Relaxed structures: HfC

In HfC, a fraction x of the Hf atoms was replaced by Nb. Every composition used one cell of 8 atoms with 4 of these sites, and the atoms and the lattice relaxed.

HfNb3C4 (Pm-3m), relaxed in PBE (Quantum ESPRESSO):
{"group": "Pm-3m", "cell": {"a": 4.52}, "sites": [["C", "1a", 0, 0, 0], ["C", "3c", 0, 0.5, 0.5], ["Hf", "1b", 0.5, 0.5, 0.5], ["Nb", "3d", 0, 0, 0.5]]}
